Relaxed structures: Sr2CoMnO5

In Sr2CoMnO5, a fraction x of the Sr atoms was replaced by Ba. Every composition used one cell of 9 atoms with 2 of these sites, and the atoms and the lattice relaxed.

Sr2CoMnO5 (P4/mmm), spin-polarized, relaxed in PBE (VASP):
{"group": "P4/mmm", "cell": {"a": 5.47, "c": 3.776}, "sites": [["Co", "1d", 0.5, 0.5, 0.5], ["Mn", "1b", 0, 0, 0.5], ["O", "1a", 0, 0, 0], ["O", "4k", 0.2575, 0.2575, 0.5], ["Sr", "2f", 0, 0.5, 0]]}
